Relaxed structures: BaSiP2O8

In BaSiP2O8, one Si atom in 4 was replaced by Ga, Ge or Mo. All runs used one cell of 48 atoms, in which the atoms and the lattice relaxed.

BaSiP2O8 (C2/m), relaxed in r2SCAN:
{"group": "C2/m", "cell": {"a": 7.903, "b": 4.974, "c": 7.658, "beta": 94.72}, "sites": [["Ba", "2a", 0, 0, 0], ["O", "4i", 0.1797, 0.5, 0.1207], ["O", "4i", 0.2171, 0, 0.5524], ["O", "8j", 0.0233, 0.2478, 0.3348], ["P", "4i", 0.1343, 0.5, 0.3091], ["Si", "2c", 0, 0, 0.5]]}

Ga substituting for Si in BaSiP2O8 (C2/m), 1 in 4, relaxed in r2SCAN:
{"group": "C2/m", "cell": {"a": 15.395, "b": 10.034, "c": 10.627, "beta": 131.51}, "sites": [["Ba", "4h", 0, 0.2526, 0.5], ["Ba", "4i", 0.2461, 0.5, 0.9931], ["Ga", "2b", 0, 0.5, 0], ["O", "4i", 0.0239, 0.5, 0.6706], ["O", "4i", 0.0297, 0, 0.6797], ["O", "4i", 0.0795, 0, 0.2153], ["O", "4i", 0.0914, 0.5, 0.2322], ["O", "8j", 0.0953, 0.1211, 0.0277], ["O", "8j", 0.1047, 0.3675, 0.0251], ["O", "8j", 0.1545, 0.1257, 0.4736], ["O", "8j", 0.159, 0.3733, 0.4832], ["O", "8j", 0.1689, 0.2514, 0.2841], ["O", "8j", 0.215, 0.2662, 0.8105], ["P", "4i", 0.0862, 0, 0.3644], ["P", "4i", 0.0922, 0.5, 0.3735], ["P", "8j", 0.1669, 0.2452, 0.1387], ["Si", "2a", 0, 0, 0], ["Si", "4f", 0.25, 0.25, 0.5]]}

Ga substituting for Si in BaSiP2O8 (C2/m), 1 in 4, relaxed in PBEsol:
{"group": "C2/m", "cell": {"a": 15.297, "b": 10.041, "c": 10.615, "beta": 131.38}, "sites": [["Ba", "4h", 0, 0.2529, 0.5], ["Ba", "4i", 0.2455, 0.5, 0.9905], ["Ga", "2b", 0, 0.5, 0], ["O", "4i", 0.0262, 0.5, 0.6711], ["O", "4i", 0.0325, 0, 0.6814], ["O", "4i", 0.0804, 0, 0.2158], ["O", "4i", 0.0921, 0.5, 0.2327], ["O", "8j", 0.0959, 0.121, 0.0268], ["O", "8j", 0.1064, 0.3684, 0.0252], ["O", "8j", 0.1535, 0.1262, 0.4739], ["O", "8j", 0.1582, 0.3728, 0.4839], ["O", "8j", 0.1681, 0.2516, 0.2835], ["O", "8j", 0.2124, 0.2673, 0.8091], ["P", "4i", 0.0849, 0, 0.3638], ["P", "4i", 0.0911, 0.5, 0.3732], ["P", "8j", 0.1682, 0.2453, 0.1392], ["Si", "2a", 0, 0, 0], ["Si", "4f", 0.25, 0.25, 0.5]]}

Ge substituting for Si in BaSiP2O8 (C2/m), 1 in 4, relaxed in r2SCAN:
{"group": "C2/m", "cell": {"a": 15.357, "b": 10.006, "c": 10.561, "beta": 131.61}, "sites": [["Ba", "4h", 0, 0.2496, 0.5], ["Ba", "4i", 0.2499, 0.5, 0.9977], ["Ge", "2b", 0, 0.5, 0], ["O", "4i", 0.027, 0.5, 0.6762], ["O", "4i", 0.0289, 0, 0.679], ["O", "4i", 0.0817, 0, 0.2167], ["O", "4i", 0.0899, 0.5, 0.2282], ["O", "8j", 0.0946, 0.1225, 0.0247], ["O", "8j", 0.0989, 0.3717, 0.0218], ["O", "8j", 0.1557, 0.126, 0.4758], ["O", "8j", 0.1576, 0.3735, 0.4813], ["O", "8j", 0.1673, 0.2514, 0.2824], ["O", "8j", 0.2183, 0.2569, 0.8166], ["P", "4i", 0.0876, 0, 0.3659], ["P", "4i", 0.0904, 0.5, 0.3723], ["P", "8j", 0.1645, 0.2468, 0.1359], ["Si", "2a", 0, 0, 0], ["Si", "4f", 0.25, 0.25, 0.5]]}

Ge substituting for Si in BaSiP2O8 (C2/m), 1 in 4, relaxed in PBEsol:
{"group": "C2/m", "cell": {"a": 15.254, "b": 10.019, "c": 10.543, "beta": 131.46}, "sites": [["Ba", "4h", 0, 0.2494, 0.5], ["Ba", "4i", 0.2497, 0.5, 0.9965], ["Ge", "2b", 0, 0.5, 0], ["O", "4i", 0.0294, 0.5, 0.6771], ["O", "4i", 0.0315, 0, 0.6801], ["O", "4i", 0.0826, 0, 0.2173], ["O", "4i", 0.0912, 0.5, 0.2293], ["O", "8j", 0.0953, 0.1221, 0.0238], ["O", "8j", 0.1002, 0.3722, 0.0211], ["O", "8j", 0.1547, 0.1264, 0.4764], ["O", "8j", 0.1568, 0.373, 0.4822], ["O", "8j", 0.1665, 0.2515, 0.2817], ["O", "8j", 0.2157, 0.2576, 0.8156], ["P", "4i", 0.0864, 0, 0.3655], ["P", "4i", 0.0894, 0.5, 0.3721], ["P", "8j", 0.1657, 0.2467, 0.1362], ["Si", "2a", 0, 0, 0], ["Si", "4f", 0.25, 0.25, 0.5]]}

Ge substituting for Si in BaSiP2O8 (C2/m), 1 in 4, relaxed in HSE06:
{"group": "C2/m", "cell": {"a": 15.393, "b": 9.98, "c": 10.678, "beta": 131.71}, "sites": [["Ba", "4h", 0, 0.2495, 0.5], ["Ba", "4i", 0.2495, 0.5, 0.9965], ["Ge", "2b", 0, 0.5, 0], ["O", "4i", 0.0276, 0.5, 0.6765], ["O", "4i", 0.0297, 0, 0.6802], ["O", "4i", 0.0776, 0, 0.2133], ["O", "4i", 0.0854, 0.5, 0.2247], ["O", "8j", 0.0963, 0.1224, 0.0296], ["O", "8j", 0.101, 0.372, 0.0271], ["O", "8j", 0.1539, 0.1261, 0.471], ["O", "8j", 0.1561, 0.3734, 0.4769], ["O", "8j", 0.1711, 0.2516, 0.2856], ["O", "8j", 0.2173, 0.2576, 0.815], ["P", "4i", 0.0859, 0, 0.3627], ["P", "4i", 0.0888, 0.5, 0.3696], ["P", "8j", 0.1663, 0.2467, 0.1393], ["Si", "2a", 0, 0, 0], ["Si", "4f", 0.25, 0.25, 0.5]]}

Mo substituting for Si in BaSiP2O8 (C2/m), 1 in 4, spin-polarized, relaxed in r2SCAN:
{"group": "C2/m", "cell": {"a": 15.431, "b": 10.102, "c": 10.632, "beta": 131.44}, "sites": [["Ba", "4h", 0, 0.2478, 0.5], ["Ba", "4i", 0.2486, 0.5, 0.9928], ["Mo", "2b", 0, 0.5, 0], ["O", "4i", 0.0235, 0.5, 0.6689], ["O", "4i", 0.0279, 0, 0.6777], ["O", "4i", 0.0795, 0, 0.2152], ["O", "4i", 0.0949, 0.5, 0.2395], ["O", "8j", 0.0952, 0.1206, 0.0279], ["O", "8j", 0.1093, 0.3649, 0.0276], ["O", "8j", 0.1553, 0.1256, 0.4734], ["O", "8j", 0.1591, 0.3728, 0.485], ["O", "8j", 0.1689, 0.2525, 0.2838], ["O", "8j", 0.2135, 0.2713, 0.8082], ["P", "4i", 0.0875, 0, 0.3653], ["P", "4i", 0.0939, 0.5, 0.3821], ["P", "8j", 0.1689, 0.2409, 0.1406], ["Si", "2a", 0, 0, 0], ["Si", "4f", 0.25, 0.25, 0.5]]}

Mo substituting for Si in BaSiP2O8 (C2/m), 1 in 4, spin-polarized, relaxed in PBEsol:
{"group": "C2/m", "cell": {"a": 15.318, "b": 10.106, "c": 10.619, "beta": 131.29}, "sites": [["Ba", "4h", 0, 0.2471, 0.5], ["Ba", "4i", 0.2473, 0.5, 0.9896], ["Mo", "2b", 0, 0.5, 0], ["O", "4i", 0.0263, 0.5, 0.6694], ["O", "4i", 0.0309, 0, 0.6794], ["O", "4i", 0.0805, 0, 0.2157], ["O", "4i", 0.0943, 0.5, 0.2386], ["O", "8j", 0.0959, 0.1205, 0.0269], ["O", "8j", 0.1103, 0.3661, 0.0281], ["O", "8j", 0.1543, 0.126, 0.4738], ["O", "8j", 0.1579, 0.3723, 0.4851], ["O", "8j", 0.1683, 0.2525, 0.2835], ["O", "8j", 0.211, 0.2716, 0.8072], ["P", "4i", 0.0861, 0, 0.3646], ["P", "4i", 0.0923, 0.5, 0.3813], ["P", "8j", 0.1701, 0.2412, 0.141], ["Si", "2a", 0, 0, 0], ["Si", "4f", 0.25, 0.25, 0.5]]}

Mo substituting for Si in BaSiP2O8 (C2/m), 1 in 4, spin-polarized, relaxed in HSE06:
{"group": "C2/m", "cell": {"a": 15.472, "b": 10.068, "c": 10.759, "beta": 131.57}, "sites": [["Ba", "4h", 0, 0.2475, 0.5], ["Ba", "4i", 0.2475, 0.5, 0.9897], ["Mo", "2b", 0, 0.5, 0], ["O", "4i", 0.0239, 0.5, 0.668], ["O", "4i", 0.0288, 0, 0.6788], ["O", "4i", 0.075, 0, 0.2115], ["O", "4i", 0.0888, 0.5, 0.2347], ["O", "8j", 0.0969, 0.1207, 0.0331], ["O", "8j", 0.1116, 0.3656, 0.0338], ["O", "8j", 0.1536, 0.1256, 0.4684], ["O", "8j", 0.1576, 0.3727, 0.4804], ["O", "8j", 0.1728, 0.2528, 0.2873], ["O", "8j", 0.2125, 0.2723, 0.8062], ["P", "4i", 0.0856, 0, 0.3619], ["P", "4i", 0.0921, 0.5, 0.3792], ["P", "8j", 0.1708, 0.241, 0.1444], ["Si", "2a", 0, 0, 0], ["Si", "4f", 0.25, 0.25, 0.5]]}
